Pt2S2SeTe (Cm)

The starting structure is that of PtSe2 (P-3m1), with 1/2 of the Se replaced by S and 1/4 of the Se replaced by Te in one ordered arrangement.

How was it computed?
VASP relaxed the cell in PBE+D3(BJ), with PBE PAW potentials (S, Se, Te, Pt), a 450 eV cutoff, Gaussian smearing of 0.1 eV.

Computing times, on virtual CPUs of a shared server
Method | k-points | One run
PBE+D3(BJ) (VASP) | 9×9×9 | 4 min on 8 CPUs
One run is the wall time to compute the 12-atom cell from scratch, at fixed geometry with those k-points, plus any analysis of its bands, orbitals and charges, which differs between methods.

The density of states is a broadened average over interpolated bands, and can be 20% or more from the value at the Fermi level itself. The formation energy's elemental references include the S8 molecule. The k-mesh alone can make changes of about 3% in the density of states, so its trend here is hardly resolved.

Where are the atoms?
The crystal is monoclinic, Cm (No. 8), with a = 11.680 Å, b = 3.748 Å, c = 11.692 Å, β = 112.6°. Its sites are S 2a (0.2333, 0, 0.1101), 2a (0.5245, 0, 0.1528), 2a (0.9670, 0, 0.3529), 2a (0.0199, 0, 0.6364); Se 2a (0.7746, 0, 0.9088), 2a (0.2545, 0, 0.3924); Te 2a (0.7357, 0, 0.5899), 2a (0.4944, 0, 0.8514); Pt 2a (0.0105, 0, 0.0139), 2a (0.7458, 0, 0.2470), 2a (0.4908, 0, 0.4932), 2a (0.2488, 0, 0.7513).

What does the calculation predict?
Formation energy (eV/atom): PBE+D3(BJ) gives −0.385
Volume per atom (Å³): PBE+D3(BJ) gives 19.69
Density of states within 0.4 eV of E_F (states/eV per atom): PBE+D3(BJ) gives 0.25

It has no band gap in PBE+D3(BJ), and the states at the Fermi level are mainly Pt d and S p.